Relaxed structures: Al5P2As3

Films of Al5P2As3 with (100) faces were cut to different thicknesses. Each has the bulk's composition, and bare surfaces. Indices refer to the conventional cell of the ordered crystal (I-4m2). On the cubic axes of the simpler crystal in which P and As aren't told apart, (100) is of the type {110}. The in-plane lattice was held at the bulk's, and all atoms relaxed.

The (100) surface of Al5P2As3 (I-4m2), 4.0 Å film, relaxed in PBEsol (VASP):
20
Lattice="27.9618 0 0 0 3.9577 0 0 0 14.9788" pbc="T T F"
As 26.406 0 6.028
As 14.928 0 6.097
As 20.837 0 6.123
P 9.659 0 6.513
P 3.878 0 6.721
Al 19.817 1.979 7.062
Al 25.46 1.979 7.072
Al 14.113 1.979 7.246
Al 16.93 0 7.419
Al 8.753 1.979 7.39
Al 22.734 0 7.589
Al 2.949 1.979 7.56
Al 0.132 0 7.732
Al 5.836 0 7.916
Al 11.479 0 7.907
P 17.859 1.979 8.258
P 23.64 1.979 8.465
As 0.947 1.979 8.882
As 6.856 1.979 8.855
As 12.425 1.979 8.951

The (100) surface of Al5P2As3 (I-4m2), 5.9 Å film, relaxed in PBEsol (VASP):
30
Lattice="27.9618 0 0 0 3.9577 0 0 0 16.9577" pbc="T T F"
As 15.505 0 6.241
As 20.995 0 6.242
As 26.495 0 6.241
P 4.175 0 6.36
P 9.798 0 6.359
Al 3.036 1.979 6.893
Al 8.658 1.979 6.889
Al 14.269 1.979 6.877
Al 19.774 1.979 6.903
Al 25.272 1.979 6.904
Al 5.292 0 8.479
Al 10.914 0 8.479
Al 16.627 0 8.479
Al 22.124 0 8.479
Al 27.619 0 8.479
As 1.156 1.979 8.479
As 6.784 1.979 8.479
As 12.407 1.979 8.479
P 18.011 1.979 8.479
P 23.509 1.979 8.479
Al 3.036 1.979 10.064
Al 8.658 1.979 10.069
Al 14.269 1.979 10.081
Al 19.774 1.979 10.055
Al 25.272 1.979 10.053
P 4.175 0 10.598
P 9.798 0 10.598
As 15.505 0 10.717
As 20.995 0 10.716
As 26.495 0 10.716
